Relaxed structures: HfZrS3Se

One point defect at a time was put into HfZrS3Se: S vacancy (site 3 of 6); Hf vacancy (next to 6 S). The perfect cell has 36 atoms. Its lattice was held, and the atoms relaxed.

HfZrS3Se (P3m1), relaxed in PBE+D3(BJ) (VASP):
{"group": "P3m1", "cell": {"a": 3.644, "c": 23.28}, "sites": [["Hf", "1c", "2/3", "1/3", 0.2453], ["Hf", "1c", "2/3", "1/3", 0.5015], ["S", "1a", 0, 0, 0.0635], ["S", "1a", 0, 0, 0.563], ["S", "1b", "1/3", "2/3", 0.1848], ["S", "1b", "1/3", "2/3", 0.4399], ["S", "1b", "1/3", "2/3", 0.6843], ["S", "1b", "1/3", "2/3", 0.9383], ["Se", "1a", 0, 0, 0.3156], ["Se", "1a", 0, 0, 0.8172], ["Zr", "1c", "2/3", "1/3", 0.001], ["Zr", "1c", "2/3", "1/3", 0.7456]]}

A neutral S vacancy (site 3 of 6) in HfZrS3Se (P3m1), 36-atom cell, relaxed in PBE+D3(BJ) (VASP):
{"group": "P31m", "cell": {"a": 6.312, "c": 23.28}, "sites": [["Hf", "3c", 0, 0.6666, 0.499], ["Hf", "3c", 0, 0.6667, 0.755], ["S", "1a", 0, 0, 0.0617], ["S", "1a", 0, 0, 0.5605], ["S", "1a", 0, 0, 0.8154], ["S", "2b", "1/3", "2/3", 0.0623], ["S", "2b", "1/3", "2/3", 0.318], ["S", "2b", "1/3", "2/3", 0.5605], ["S", "2b", "1/3", "2/3", 0.8154], ["S", "3c", 0, 0.3327, 0.4371], ["S", "3c", 0, 0.3333, 0.9365], ["Se", "3c", 0, 0.3086, 0.1828], ["Se", "3c", 0, 0.3333, 0.6846], ["Zr", "3c", 0, 0.6209, 0.2509], ["Zr", "3c", 0, 0.6662, 0.9989]]}

A neutral Hf vacancy (next to 6 S) in HfZrS3Se (P3m1), 36-atom cell, relaxed in PBE+D3(BJ) (VASP):
35
Lattice="0 6.3118 0 -5.4661 -3.1559 0 0 0 23.2802" pbc="T T T"
S -3.645 -2.101 1.443
S -1.823 1.055 1.443
S -0.001 4.211 1.443
Se -5.326 -3.028 4.26
Se -3.51 0.124 4.26
Se -1.681 3.279 4.261
Zr -5.319 -0.92 5.935
Zr -1.679 -0.923 5.918
Zr -3.502 2.235 5.92
S -1.673 1.182 7.338
S -3.498 -1.981 7.362
S -5.33 1.187 7.361
S -3.283 0.445 9.923
S -5.164 -2.821 10.59
S -1.205 3.159 10.887
Hf -2.037 -0.873 11.516
Hf -3.459 1.988 11.732
S -4.288 -2.042 12.366
S -0.329 3.941 12.662
S -2.211 0.671 13.327
Se -2.002 3.014 15.936
Se -0.173 6.16 15.932
Se -3.835 -0.153 15.953
Hf -3.82 1.958 17.582
Hf -0.181 1.957 17.58
Hf -1.999 5.114 17.578
S -1.997 0.905 18.984
S -3.82 4.062 18.985
S -0.178 4.064 18.986
S -3.65 -0.001 21.81
S -0.006 -0.001 21.811
S -1.828 3.155 21.811
Zr -1.825 -1.05 23.266
Zr -3.647 2.106 23.266
Zr -0.003 2.106 23.266
